In3Ga2AlSb6 (Pm)

In3Ga2AlSb6 was built from In5AlSb6 (Pm; itself made from InSb by substitution) by replacing 40% of the In by Ga in an ordered pattern.

How was it computed?
The geometry is from LDA (VASP, 450 eV cutoff) under symmetry constraints. Single-point runs followed with MS2 (VASP). Values from the machine-learned potential SevenNet-0 follow a separate relaxation.

Computing times, on virtual CPUs of a shared server
Method | k-points | One run
LDA (VASP) | 3×5×2 | 3.5 min on 1 CPU
MS2 (VASP) | 3×5×2 | 4 min on 2 CPUs
PBE0 (VASP) | 2×3×1 | 6.3 min on 2 CPUs
SevenNet-0 | n/a | under 1 s on 1 CPU
One run is the wall time to compute the 12-atom cell from scratch, at fixed geometry with those k-points, plus any analysis of its bands, orbitals and charges, which differs between methods.

Where are the atoms?
The crystal is monoclinic (Pm). Its primitive cell in fractional coordinates:
a, b, c = 7.68, 4.442, 10.85 Å; α, β, γ = 90°, 90.01°, 90°
Al 0.8337 0.5 0.6663
Ga 0.9933 0 0.9948
Ga 0.6715 0 0.3387
In 0.5048 0.5 0.0066
In 0.1632 0.5 0.3262
In 0.3355 0 0.6673
Sb 0.5148 0.5 0.2628
Sb 0.9844 0 0.2375
Sb 0.1555 0.5 0.5821
Sb 0.3213 0 0.9241
Sb 0.6797 0 0.5825
Sb 0.8424 0.5 0.9111

Al has 4 Sb at 2.64 to 2.68 Å; In has 4 Sb at 2.77 to 2.80 Å; Ga has 4 Sb at 2.63 to 2.66 Å.

What does the calculation predict?
Band gap (eV): LDA gives 0.00, MS2 gives 0.30
Formation energy (eV/atom): LDA gives −0.090, SevenNet-0 gives −0.131
Volume per atom (Å³): LDA gives 30.85, SevenNet-0 gives 33.26
Bulk modulus (GPa): SevenNet-0 gives 39

It has no band gap in LDA.

What is known of its stability?
At 0 K, SevenNet-0 finds no imaginary vibration in a supercell of 48 atoms. Its LDA energy of mixing from In5AlSb6 and Ga5AlSb6 in the Pm structure is +7 meV/atom.